Trigonal Ge5Se2Te3 from first principles

The starting structure is that of GeTe (Fm-3m), with 2/5 of the Te replaced by Se in one ordered arrangement.

The geometry is from r2SCAN (VASP, 500 eV cutoff) under symmetry constraints. Single-point runs followed with the hybrid HSE06 (VASP). Values from PBEsol (Quantum ESPRESSO) and the machine-learned potential PET-OMat-S follow a separate relaxation.

Computing times, on virtual CPUs of a shared AMD EPYC server
Method | k-points | One run
r2SCAN (VASP) | 7×7×7 | not given
PBEsol (Quantum ESPRESSO) | 7×7×7 | 2.5 min on 8 CPUs
TPSS (VASP) | 7×7×7 | not given
HSE06 (VASP) | 4×4×4 | not given
PET-OMat-S | n/a | under 1 s on 1 CPU
One run is the wall time to compute the 10-atom cell from scratch, at fixed geometry with those k-points, plus any analysis of its bands, orbitals and charges, which differs between methods.

A machine-learned potential finds that this structure, once disturbed, distorts and gains at least 26 meV per atom. Spin-orbit coupling is left out of the properties listed below, though the crystal holds Te.

Property | Method and value
Band gap (eV) | r2SCAN gives 0.20, HSE06 gives 0.46, PBEsol gives 0.08
Formation energy (eV/atom) | r2SCAN gives −0.045, PBEsol gives −0.140, PET-OMat-S gives −0.120
Volume per atom (Å³) | r2SCAN gives 24.76, PBEsol gives 23.95, PET-OMat-S gives 25.29
Bulk modulus (GPa) | PET-OMat-S gives 46

The r2SCAN gap is so narrow that the bands may be crossed or inverted.

At 0 K, PET-OMat-S finds it unstable, with imaginary vibration at the zone centre (down to 103i cm⁻¹).

The crystal is trigonal (R-3m). Its primitive cell in POSCAR format:
Ge5Se2Te3
1.0
-2.0635 3.5741 0
2.0635 3.5741 0
-2.0635 -1.1914 -16.7881
Ge Se Te
5 2 3
Direct
0.7984 0.4033 0.6049
0.3951 0.2099 0.8148
0 0 0
0.6049 0.7901 0.1852
0.2016 0.5967 0.3951
0.6976 0.6048 0.9071
0.3024 0.3952 0.0929
0.0967 0.8065 0.7098
0.9033 0.1935 0.2902
0.5 0 0.5